Relaxed structures: InGaNAs

Shear strain was applied to InGaNAs between [0001] and [1-100]. The strain is the decrease of the right angle between them, in hundredths of a radian. Indices refer to the conventional cell of the ordered crystal (R3m). Only the atoms relaxed in the strained cells.

InGaNAs (R3m), relaxed in PBEsol (VASP):
{"group": "R3m", "cell": {"a": 3.608, "c": 19.872}, "sites": [["As", "3a", 0, 0, 0.0121], ["Ga", "3a", 0, 0, 0.1387], ["In", "3a", 0, 0, 0.6042], ["N", "3a", 0, 0, 0.495]]}

InGaNAs (R3m), +1.12% shear strain between [0001] and [1-100], relaxed in PBEsol (VASP):
{"group": "Cm", "cell": {"a": 6.25, "b": 3.608, "c": 6.921, "beta": 106.88}, "sites": [["As", "2a", 0.0094, 0, 0.0365], ["Ga", "2a", 0.1408, 0, 0.4161], ["In", "2a", 0.1035, 0.5, 0.8125], ["N", "2a", 0.4964, 0, 0.4849]]}

InGaNAs (R3m), +2.25% shear strain between [0001] and [1-100], relaxed in PBEsol (VASP):
{"group": "Cm", "cell": {"a": 6.25, "b": 3.608, "c": 6.899, "beta": 106.28}, "sites": [["As", "2a", 0.0065, 0, 0.0367], ["Ga", "2a", 0.143, 0, 0.4161], ["In", "2a", 0.1027, 0.5, 0.8125], ["N", "2a", 0.4979, 0, 0.4848]]}

InGaNAs (R3m), +3.38% shear strain between [0001] and [1-100], relaxed in PBEsol (VASP):
{"group": "Cm", "cell": {"a": 6.25, "b": 3.608, "c": 6.876, "beta": 105.69}, "sites": [["As", "2a", 0.0033, 0, 0.037], ["Ga", "2a", 0.1455, 0, 0.4159], ["In", "2a", 0.1015, 0.5, 0.8124], ["N", "2a", 0.4996, 0, 0.4847]]}
